Tetragonal Mn3Fe2Pd2Ni3 from first principles

The starting structure is that of NiMn (P4/mmm), with 2/5 of the Ni replaced by Pd and 2/5 of the Mn replaced by Fe in one ordered arrangement.

Our DFT code relaxed the cell in PBEsol, with our DFT code's soft PAW datasets, plane waves to 420 eV, Gaussian smearing of 0.1 eV. That geometry also served for r2SCAN (VASP) and BEEF-vdW (VASP). A copy was also relaxed with the machine-learned potential PET-OMat-S.

Computing times, on virtual CPUs of a shared AMD EPYC server
Method | k-points | One run
PBEsol (our DFT code) | 11×11×2 | 91 s on 2 CPUs
BEEF-vdW (VASP) | 11×11×2 | not given
r2SCAN (VASP) | 11×11×2 | not given
PET-OMat-S | n/a | under 1 s on 1 CPU
One run is the wall time to compute the 10-atom cell from scratch, at fixed geometry with those k-points, plus any analysis of its bands, orbitals and charges, which differs between methods.

The formation energy's elemental references include antiferromagnetic fcc Mn. BEEF-vdW is a GGA with nonlocal correlation for dispersion forces, fitted with surface chemistry in mind. The density of states is a broadened average over interpolated bands, and can be 20% or more from the value at the Fermi level itself. Bulk Mn3Fe2Pd2Ni3 was computed with parallel spins. At its relaxed geometry under PBEsol, the lower of two antiparallel starts ends within 15 meV per magnetic atom, so the true order is left open.

The crystal is tetragonal (P4mm). Its primitive cell in fractional coordinates:
a, b, c = 2.696, 2.696, 16.991 Å; α, β, γ = 90°, 90°, 90°
Mn 0 0 0.0067
Mn 0 0 0.1949
Mn 0 0 0.8174
Fe 0 0 0.3826
Fe 0 0 0.5987
Ni 0.5 0.5 0.1007
Ni 0.5 0.5 0.2891
Ni 0.5 0.5 0.9128
Pd 0.5 0.5 0.4907
Pd 0.5 0.5 0.7063

Property | Method and value
Formation energy (eV/atom) | PBEsol gives 0.030, PET-OMat-S gives −0.056
Bulk modulus (GPa) | PBEsol gives 184, PET-OMat-S gives 151
Density of states within 0.4 eV of E_F (states/eV per atom) | PBEsol gives 0.88, r2SCAN gives 0.51, BEEF-vdW gives 0.78
Shear modulus (GPa) | PBEsol gives 76, PET-OMat-S gives 60

At 0 K, PBEsol finds no imaginary vibration at the zone centre. In PBEsol it is unstable against its elements.